Computed properties of LiLuS2 (R-3m)

The starting structure is a calculated one, made by putting other elements into a structure from the Materials Project or the Crystallography Open Database and relaxing it with the learned potential PET-OMat.

How was it computed?
The geometry is from PBEsol (VASP, 520 eV cutoff) under symmetry constraints. Single-point runs followed with the hybrid HSE06 (VASP).

Computing times, on virtual CPUs of a shared Intel Xeon server
Method | k-points | One run
PBEsol (VASP) | 10×10×10 | 75 s on 1 CPU
r2SCAN (VASP) | 10×10×10 | 3.1 min on 2 CPUs
mTASK (VASP) | 10×10×10 | 6.4 min on 1 CPU
CAM-B3LYP (VASP) | 5×5×5 | 7.2 min on 4 CPUs
HSE06 (VASP) | 4×4×4 | 6.1 min on 2 CPUs
One run is the wall time to compute the 4-atom cell from scratch, at fixed geometry with those k-points, plus any analysis of its bands, orbitals and charges, which differs between methods. Semilocal runs correct the energies, forces and stresses of HSE06 (VASP) for a coarse k-mesh, and a single run's time leaves them out.

The formation energy's elemental references include the S8 molecule. For the thermal conductivity, force constants were fitted to randomly displaced supercells, with k-meshes of their own, for the phonons' Boltzmann equation with three-phonon, four-phonon and isotope scattering. The crystal is perfect, ordered and at its 0 K volume, and conduction and scattering by electrons are left out. With PBEsol, half of about 90 measured crystals came within a fifth and nine in ten within a factor of 1.7, not counting the softest and most anharmonic, for which no value is given. Heat that tunnels between modes is added, by Wigner's formula. Where vibrations are sensitive to thermal motion, as here, PBEsol has typically come out a sixth too low. The HSE06 k-mesh is coarse, which can put its gap about 0.05 eV off.

Where are the atoms?
data_LiLuS2
_symmetry_space_group_name_H-M 'R-3m'
_symmetry_Int_Tables_number 166
_cell_length_a 3.779
_cell_length_b 3.779
_cell_length_c 18.171
_cell_angle_alpha 90
_cell_angle_beta 90
_cell_angle_gamma 120
loop_
_atom_site_label
_atom_site_fract_x
_atom_site_fract_y
_atom_site_fract_z
Li1 0 0 0
S1 0 0 0.2498
Lu1 0 0 0.5

What is known of its stability?
At 0 K, PBEsol finds no imaginary vibration at the zone centre.

What does the calculation predict?
Property | PBEsol | HSE06
Band gap (eV) | 1.74 | 2.84
Formation energy (eV/atom) | −1.874 | n/a
Volume per atom (Å³) | 18.72 | n/a
Mean lattice thermal conductivity at 300 K (W/(m K)) | 3.62 | n/a

In PBEsol the gap is indirect; the valence edge is mainly S p; the conduction edge is mainly Lu d. CAM-B3LYP typically makes a semiconductor's gap 2.5 eV too wide. The hybrid CAM-B3LYP in the program VASP disagrees on the band gap, giving 5.70 eV. Local-orbital vdW-DF2 in the program SIESTA disagrees on the volume per atom, giving 20.85 Å³.

What has been measured?
The measured lattice constant a is 3.813 Å (quoted by Havlák et al., 2015), while PBEsol gives 3.779 Å. The measured lattice constant c is 18.41 Å (quoted by Havlák et al., 2015), while PBEsol gives 18.171 Å. The measured volume per atom is 19.32 Å³ (quoted by Havlák et al., 2015), while PBEsol gives 18.72 Å³.